Relaxed structures: Zr3GeO8

In Zr3GeO8, every Zr atom was replaced by Si or Sn. Each began in the structure of Zr3GeO8, and the atoms and the lattice relaxed within its symmetry.

Sn3GeO8 (I-42m), held on the lattice of Zr3GeO8, relaxed in PBE (Quantum ESPRESSO) (doubtful: the result may have an error that comes from the set-up or the analysis):
{"group": "I-42m", "cell": {"a": 5.044, "c": 10.582}, "sites": [["Ge", "2a", 0, 0, 0], ["O", "8i", 0.1987, 0.1987, 0.3387], ["O", "8i", 0.2171, 0.2171, 0.087], ["Sn", "2b", 0, 0, 0.5], ["Sn", "4d", 0, 0.5, 0.25]]}
